Monoclinic Pb2CdSnTe4 from first principles

The starting structure is a calculated one from the Alexandria database (agm004857784).

r2SCAN: meta-GGA DFT (VASP), gave the structure
PBEsol: plane-wave DFT (VASP), relaxed for itself
SevenNet-l3i5: machine-learned potential, relaxed for itself
LAK: meta-GGA DFT (VASP), relaxed for itself

Computing times, on virtual CPUs of a shared Intel Xeon server
Method | k-points | One run
r2SCAN (VASP) | 5×9×5 | not given
r2SCAN (GPAW) | 5×9×5 | 6.8 min on 8 CPUs
PBEsol (VASP) | 5×9×5 | not given
LAK (VASP) | 5×9×5 | not given
HSEsol (VASP) | 3×5×3 | not given
HSE06 (VASP) | 6×8×6 | not given
SevenNet-l3i5 | n/a | under 1 s on 1 CPU
One run is the wall time to compute the 8-atom cell from scratch, at fixed geometry with those k-points, plus any analysis of its bands, orbitals and charges, which differs between methods. HSE06 (VASP) takes its exact exchange from every second k-point along each axis.

Monoclinic, P2/m (No. 10), with a = 7.781 Å, b = 4.512 Å, c = 7.843 Å, β = 109.4°
Cd 1f (0, 1/2, 1/2)
Sn 1g (1/2, 0, 1/2)
Te 2m (0.238, 0, 0.733), 2n (0.248, 1/2, 0.263)
Pb 1a (0, 0, 0), 1e (1/2, 1/2, 0)

Cd has 6 Te at 3.10 Å; Sn has 6 Te at 3.16 Å.

Method | Formation energy (eV/atom) | Volume per atom (Å³) | Bulk modulus (GPa)
r2SCAN | −0.413 | 32.46 | n/a
PBEsol | −0.317 | 31.14 | n/a
SevenNet-l3i5 | −0.354 | 33.00 | 40
LAK | n/a | 34.89 | n/a

It has no band gap in r2SCAN. It has none in HSE06 either.

At 0 K, SevenNet-l3i5 finds no imaginary vibration in a supercell of 64 atoms.